Relaxed structures: Ti3SiO

In Ti3SiO, one Si atom in 6 was replaced by Ge or As. All runs used one cell of 30 atoms, in which the atoms and the lattice relaxed.

Ti3SiO (Cmcm), relaxed in r2SCAN+rVV10:
{"group": "Cmcm", "cell": {"a": 3.126, "b": 10.353, "c": 7.948}, "sites": [["O", "4a", 0, 0, 0], ["Si", "4c", 0, 0.2583, 0.75], ["Ti", "4c", 0, 0.0493, 0.25], ["Ti", "8f", 0, 0.3619, 0.0506]]}

Ti3SiO (Cmcm), relaxed in HSE12s:
{"group": "Cmcm", "cell": {"a": 3.115, "b": 10.352, "c": 7.877}, "sites": [["O", "4a", 0, 0, 0], ["Si", "4c", 0, 0.2607, 0.75], ["Ti", "4c", 0, 0.0493, 0.25], ["Ti", "8f", 0, 0.3607, 0.0516]]}

Ge substituting for Si in Ti3SiO (Cmcm), 1 in 6, relaxed in r2SCAN:
{"group": "Amm2", "cell": {"a": 7.964, "b": 9.469, "c": 10.356}, "sites": [["Ge", "2a", 0, 0, 0.0755], ["O", "4c", 0.2497, 0, 0.3334], ["O", "8f", 0.2502, 0.1666, 0.8333], ["Si", "2b", 0.5, 0, 0.5911], ["Si", "4d", 0, 0.1666, 0.5754], ["Si", "4e", 0.5, 0.1669, 0.092], ["Ti", "2a", 0, 0, 0.3844], ["Ti", "2b", 0.5, 0, 0.2834], ["Ti", "4c", 0.1988, 0, 0.6952], ["Ti", "4c", 0.3053, 0, 0.9701], ["Ti", "4d", 0, 0.1684, 0.8813], ["Ti", "4e", 0.5, 0.1666, 0.783], ["Ti", "8f", 0.2012, 0.1683, 0.1963], ["Ti", "8f", 0.3005, 0.1666, 0.4716]]}

Ge substituting for Si in Ti3SiO (Cmcm), 1 in 6, relaxed in PBEsol:
{"group": "Amm2", "cell": {"a": 7.941, "b": 9.424, "c": 10.222}, "sites": [["Ge", "2a", 0, 0, 0.0773], ["O", "4c", 0.2496, 0, 0.3336], ["O", "8f", 0.2503, 0.1667, 0.8333], ["Si", "2b", 0.5, 0, 0.589], ["Si", "4d", 0, 0.1668, 0.5776], ["Si", "4e", 0.5, 0.1667, 0.0899], ["Ti", "2a", 0, 0, 0.3842], ["Ti", "2b", 0.5, 0, 0.2842], ["Ti", "4c", 0.2, 0, 0.6968], ["Ti", "4c", 0.3034, 0, 0.9682], ["Ti", "4d", 0, 0.1682, 0.8806], ["Ti", "4e", 0.5, 0.1666, 0.7835], ["Ti", "8f", 0.2024, 0.168, 0.198], ["Ti", "8f", 0.2993, 0.1667, 0.4699]]}

Ge substituting for Si in Ti3SiO (Cmcm), 1 in 6, relaxed in r2SCAN+rVV10:
{"group": "Amm2", "cell": {"a": 7.954, "b": 9.435, "c": 10.333}, "sites": [["Ge", "2a", 0, 0, 0.0756], ["O", "4c", 0.2497, 0, 0.3334], ["O", "8f", 0.2502, 0.1666, 0.8334], ["Si", "2b", 0.5, 0, 0.591], ["Si", "4d", 0, 0.1666, 0.5756], ["Si", "4e", 0.5, 0.1669, 0.0918], ["Ti", "2a", 0, 0, 0.3842], ["Ti", "2b", 0.5, 0, 0.2837], ["Ti", "4c", 0.1991, 0, 0.6953], ["Ti", "4c", 0.3049, 0, 0.97], ["Ti", "4d", 0, 0.1684, 0.8811], ["Ti", "4e", 0.5, 0.1666, 0.7833], ["Ti", "8f", 0.2014, 0.1682, 0.1963], ["Ti", "8f", 0.3003, 0.1667, 0.4715]]}

Ge substituting for Si in Ti3SiO (Cmcm), 1 in 6, relaxed in HSE06:
{"group": "Amm2", "cell": {"a": 7.914, "b": 9.402, "c": 10.357}, "sites": [["Ge", "2a", 0, 0, 0.0742], ["O", "4c", 0.2497, 0, 0.3336], ["O", "8f", 0.2501, 0.1668, 0.8333], ["Si", "2b", 0.5, 0, 0.5926], ["Si", "4d", 0, 0.1667, 0.5738], ["Si", "4e", 0.5, 0.1669, 0.0936], ["Ti", "2a", 0, 0, 0.3839], ["Ti", "2b", 0.5, 0, 0.2838], ["Ti", "4c", 0.1983, 0, 0.694], ["Ti", "4c", 0.3059, 0, 0.9713], ["Ti", "4d", 0, 0.1686, 0.8811], ["Ti", "4e", 0.5, 0.1667, 0.7833], ["Ti", "8f", 0.2011, 0.1683, 0.195], ["Ti", "8f", 0.3007, 0.1667, 0.4728]]}

As substituting for Si in Ti3SiO (Cmcm), 1 in 6, relaxed in r2SCAN:
{"group": "Amm2", "cell": {"a": 7.932, "b": 9.546, "c": 10.31}, "sites": [["As", "2a", 0, 0, 0.077], ["O", "4c", 0.2493, 0, 0.332], ["O", "8f", 0.2499, 0.167, 0.8339], ["Si", "2b", 0.5, 0, 0.5919], ["Si", "4d", 0, 0.1626, 0.5749], ["Si", "4e", 0.5, 0.1684, 0.0915], ["Ti", "2a", 0, 0, 0.3832], ["Ti", "2b", 0.5, 0, 0.2802], ["Ti", "4c", 0.1998, 0, 0.6961], ["Ti", "4c", 0.3056, 0, 0.9711], ["Ti", "4d", 0, 0.1686, 0.8849], ["Ti", "4e", 0.5, 0.1662, 0.7835], ["Ti", "8f", 0.1989, 0.1703, 0.1947], ["Ti", "8f", 0.3007, 0.1656, 0.4713]]}

As substituting for Si in Ti3SiO (Cmcm), 1 in 6, relaxed in PBEsol:
{"group": "Amm2", "cell": {"a": 7.912, "b": 9.48, "c": 10.188}, "sites": [["As", "2a", 0, 0, 0.0785], ["O", "4c", 0.2493, 0, 0.3325], ["O", "8f", 0.25, 0.1671, 0.8337], ["Si", "2b", 0.5, 0, 0.5896], ["Si", "4d", 0, 0.1631, 0.5771], ["Si", "4e", 0.5, 0.1678, 0.0895], ["Ti", "2a", 0, 0, 0.3831], ["Ti", "2b", 0.5, 0, 0.282], ["Ti", "4c", 0.2012, 0, 0.6976], ["Ti", "4c", 0.3031, 0, 0.9691], ["Ti", "4d", 0, 0.168, 0.8838], ["Ti", "4e", 0.5, 0.1663, 0.7841], ["Ti", "8f", 0.1999, 0.1695, 0.1965], ["Ti", "8f", 0.2994, 0.1659, 0.4697]]}

As substituting for Si in Ti3SiO (Cmcm), 1 in 6, relaxed in r2SCAN+rVV10:
{"group": "Amm2", "cell": {"a": 7.923, "b": 9.51, "c": 10.288}, "sites": [["As", "2a", 0, 0, 0.0771], ["O", "4c", 0.2492, 0, 0.3321], ["O", "8f", 0.2499, 0.167, 0.8338], ["Si", "2b", 0.5, 0, 0.5916], ["Si", "4d", 0, 0.1627, 0.5752], ["Si", "4e", 0.5, 0.1682, 0.0914], ["Ti", "2a", 0, 0, 0.3831], ["Ti", "2b", 0.5, 0, 0.2807], ["Ti", "4c", 0.2, 0, 0.6962], ["Ti", "4c", 0.3052, 0, 0.9709], ["Ti", "4d", 0, 0.1685, 0.8845], ["Ti", "4e", 0.5, 0.1663, 0.7837], ["Ti", "8f", 0.1991, 0.1701, 0.1947], ["Ti", "8f", 0.3005, 0.1657, 0.4713]]}

As substituting for Si in Ti3SiO (Cmcm), 1 in 6, relaxed in HSE06:
{"group": "Amm2", "cell": {"a": 7.878, "b": 9.487, "c": 10.304}, "sites": [["As", "2a", 0, 0, 0.0756], ["O", "4c", 0.2493, 0, 0.3321], ["O", "8f", 0.2498, 0.1672, 0.8338], ["Si", "2b", 0.5, 0, 0.5935], ["Si", "4d", 0, 0.1627, 0.5733], ["Si", "4e", 0.5, 0.1683, 0.093], ["Ti", "2a", 0, 0, 0.3829], ["Ti", "2b", 0.5, 0, 0.2805], ["Ti", "4c", 0.1993, 0, 0.6949], ["Ti", "4c", 0.3057, 0, 0.9722], ["Ti", "4d", 0, 0.1685, 0.8851], ["Ti", "4e", 0.5, 0.1663, 0.7836], ["Ti", "8f", 0.1984, 0.1702, 0.1933], ["Ti", "8f", 0.301, 0.1656, 0.4726]]}

As substituting for Si in Ti3SiO (Cmcm), 1 in 6, relaxed in HSE12s:
{"group": "Amm2", "cell": {"a": 7.853, "b": 9.469, "c": 10.285}, "sites": [["As", "2a", 0, 0, 0.075], ["O", "4c", 0.2493, 0, 0.332], ["O", "8f", 0.2497, 0.1672, 0.8338], ["Si", "2b", 0.5, 0, 0.5942], ["Si", "4d", 0, 0.1626, 0.5727], ["Si", "4e", 0.5, 0.1683, 0.0937], ["Ti", "2a", 0, 0, 0.3826], ["Ti", "2b", 0.5, 0, 0.2806], ["Ti", "4c", 0.199, 0, 0.695], ["Ti", "4c", 0.3058, 0, 0.9723], ["Ti", "4d", 0, 0.1685, 0.8849], ["Ti", "4e", 0.5, 0.1663, 0.7838], ["Ti", "8f", 0.1983, 0.1702, 0.1933], ["Ti", "8f", 0.3011, 0.1656, 0.4726]]}
